In3TiCu2O6 (C2/m)

This crystal was built from InSnO2 (R-3m) by replacing 33.3% of the Sn by Ti in an ordered pattern, then rearranging the Ti and Sn atoms into a pattern of space group C2/m, then replacing Sn by Cu.

r2SCAN: meta-GGA DFT, gave the structure
HSE06: hybrid DFT, relaxed for itself
PBEsol: plane-wave DFT, relaxed for itself
MACE-MPA-0: machine-learned potential, relaxed for itself

Computing times, on virtual CPUs of a shared AMD EPYC server
Method | k-points | One run
r2SCAN | 5×4×4 | 4.5 min on 4 CPUs
PBEsol | 5×4×4 | 1.9 min on 2 CPUs
r2SCAN (second run) | 5×4×4 | 4.1 min on 2 CPUs
HSE06 | 5×4×4 | 4.4 min on 16 CPUs
MACE-MPA-0 | n/a | under 1 s on 1 CPU
PBEsol+DMFT (w2dynamics) | 6×4×4 | not given
One run is the wall time to compute the 24-atom cell from scratch, at fixed geometry with those k-points, plus any analysis of its bands, orbitals and charges, which differs between methods. DMFT's k-points and times are for primitive cells, which can have fewer atoms, and one run covers its bands and all the iterations of its loop.

A machine-learned potential finds that this structure, once disturbed, distorts and gains at least 77 meV per atom. The last r2SCAN run on this cell left a force of 0.53 eV/Å, so it isn't at rest in the electronic state that this run found. That state may be a false one, with values that are far off. r2SCAN tends to overstate a metal's moments. HSE06 tends to make a metal's bands too wide and its moments too large, so a GGA is often nearer to measurement. The density of states is a broadened average over interpolated bands, and can be 20% or more from the value at the Fermi level itself. The spins were started parallel, and another order may lie lower.

Monoclinic, C2/m (No. 12), with a = 11.913 Å, b = 10.025 Å, c = 5.737 Å, β = 99.4°
O 8j (0.3437, 0.1717, 0.445), 8j (0.1595, 0.1690, 0.052), 4i (0.1649, 0, 0.552), 4i (0.6563, 0, 0.049)
In 4i (0.2587, 0, 0.257), 8j (0.2484, 0.3354, 0.253)
Ti 4g (0, 0.1296, 0)
Cu 4h (0, 0.3177, 1/2), 2c (0, 0, 1/2), 2b (0, 1/2, 0)

At 0 K, MACE-MPA-0 finds it unstable, with imaginary vibration at the zone centre (down to 96i cm⁻¹).

Property | r2SCAN | HSE06 | PBEsol | MACE-MPA-0
Formation energy (eV/atom) | −1.397 | n/a | n/a | −1.378
Spin moment per atom (μB) | 0.09 | 0.12 | 0.04 | n/a
Volume per atom (Å³) | 14.08 | n/a | n/a | 14.71
Density of states within 0.4 eV of E_F (states/eV per atom) | 0.18 | 0.10 | 0.28 | n/a

It has no band gap in r2SCAN. It has none in HSE06 either. With 7×5×5 k-points in place of 5×4×4, r2SCAN converged to another spin state. Dynamical mean-field theory (PBEsol+DMFT in w2dynamics; U = 4.6 eV and J = 0.57 eV on Ti d; a static U of 8 eV on O p) describes the paramagnet at 600 K. Such results depend on U and J, and some true Mott insulators stay metals. The paramagnet is a metal whose quasiparticles are damped, so its mass enhancement is rough. It has a mass enhancement of 2.0 and unscreened d moments of up to 0.7 μB.